Relaxed structures: Cu2ZnSnSe4

In Cu2ZnSnSe4, one Sn atom in 4 was replaced by V, Ge or Bi. All runs used one cell of 32 atoms, in which the atoms and the lattice relaxed.

V substituting for Sn in Cu2ZnSnSe4 (I-42m), 1 in 4, spin-polarized, relaxed in PBE (VASP):
{"group": "I-4m2", "cell": {"a": 8.116, "c": 22.837}, "sites": [["Cu", "16j", 0.2448, 0.247, 0.377], ["Se", "8i", 0, 0.2375, 0.6834], ["Se", "8i", 0, 0.2416, 0.4391], ["Se", "8i", 0, 0.245, 0.1797], ["Se", "8i", 0, 0.2602, 0.9324], ["Sn", "2a", 0, 0, 0], ["Sn", "2c", 0, 0.5, 0.25], ["Sn", "2d", 0, 0.5, 0.75], ["V", "2b", 0, 0, 0.5], ["Zn", "4e", 0, 0, 0.2467], ["Zn", "4f", 0, 0.5, 0.0014]]}

Ge substituting for Sn in Cu2ZnSnSe4 (I-42m), 1 in 4, relaxed in PBE (VASP):
{"group": "I-4m2", "cell": {"a": 8.127, "c": 22.926}, "sites": [["Cu", "16j", 0.2459, 0.2474, 0.3764], ["Ge", "2b", 0, 0, 0.5], ["Se", "8i", 0, 0.2388, 0.6832], ["Se", "8i", 0, 0.2441, 0.1805], ["Se", "8i", 0, 0.2466, 0.4364], ["Se", "8i", 0, 0.259, 0.9321], ["Sn", "2a", 0, 0, 0], ["Sn", "2c", 0, 0.5, 0.25], ["Sn", "2d", 0, 0.5, 0.75], ["Zn", "4e", 0, 0, 0.2476], ["Zn", "4f", 0, 0.5, 0.5003]]}

Bi substituting for Sn in Cu2ZnSnSe4 (I-42m), 1 in 4, relaxed in PBE (VASP):
{"group": "I-4m2", "cell": {"a": 8.2, "c": 23.1}, "sites": [["Bi", "2b", 0, 0, 0.5], ["Cu", "16j", 0.2475, 0.2484, 0.1257], ["Se", "8i", 0, 0.2375, 0.1844], ["Se", "8i", 0, 0.2432, 0.6816], ["Se", "8i", 0, 0.2592, 0.9326], ["Se", "8i", 0, 0.2733, 0.4283], ["Sn", "2a", 0, 0, 0], ["Sn", "2c", 0, 0.5, 0.25], ["Sn", "2d", 0, 0.5, 0.75], ["Zn", "4e", 0, 0, 0.2525], ["Zn", "4f", 0, 0.5, 0.0005]]}
